Relaxed structures: Ba5Bi3

A uniaxial stress strained Ba5Bi3 along [1-100]. Positive strain is tensile. The atoms and the rest of the lattice relaxed, so that the only stress is the imposed one.

Ba5Bi3 (P63/mcm), relaxed in PBEsol (VASP):
{"group": "P6_3/mcm", "cell": {"a": 10.172, "c": 7.778}, "sites": [["Ba", "4d", "1/3", "2/3", 0], ["Ba", "6g", 0, 0.2599, 0.75], ["Bi", "6g", 0, 0.3891, 0.25]]}

Ba5Bi3 (P63/mcm), -1% uniaxial strain along [1-100], relaxed in PBEsol (VASP):
{"group": "Cmcm", "cell": {"a": 17.443, "b": 10.197, "c": 7.807}, "sites": [["Ba", "4c", 0, 0.2601, 0.25], ["Ba", "8e", 0.1666, 0.5, 0], ["Ba", "8g", 0.1294, 0.1295, 0.75], ["Bi", "4c", 0, 0.3898, 0.75], ["Bi", "8g", 0.195, 0.1944, 0.25]]}

Ba5Bi3 (P63/mcm), +1% uniaxial strain along [1-100], relaxed in PBEsol (VASP):
{"group": "Cmcm", "cell": {"a": 17.796, "b": 10.148, "c": 7.75}, "sites": [["Ba", "4c", 0, 0.26, 0.75], ["Ba", "8e", 0.1667, 0.5, 0], ["Ba", "8g", 0.1305, 0.1304, 0.25], ["Bi", "4c", 0, 0.3882, 0.25], ["Bi", "8g", 0.1942, 0.1946, 0.75]]}

Ba5Bi3 (P63/mcm), +2% uniaxial strain along [1-100], relaxed in PBEsol (VASP):
{"group": "Cmcm", "cell": {"a": 17.972, "b": 10.126, "c": 7.723}, "sites": [["Ba", "4c", 0, 0.2603, 0.75], ["Ba", "8e", 0.1668, 0.5, 0], ["Ba", "8g", 0.1311, 0.1309, 0.25], ["Bi", "4c", 0, 0.3873, 0.25], ["Bi", "8g", 0.1938, 0.1947, 0.75]]}

Ba5Bi3 (P63/mcm), +2% uniaxial strain along [1-100], other dimensions held, relaxed in PBEsol (VASP):
{"group": "Cmcm", "cell": {"a": 17.972, "b": 10.173, "c": 7.778}, "sites": [["Ba", "4c", 0, 0.2607, 0.75], ["Ba", "8e", 0.1669, 0.5, 0], ["Ba", "8g", 0.131, 0.1308, 0.25], ["Bi", "4c", 0, 0.3876, 0.25], ["Bi", "8g", 0.1939, 0.1946, 0.75]]}
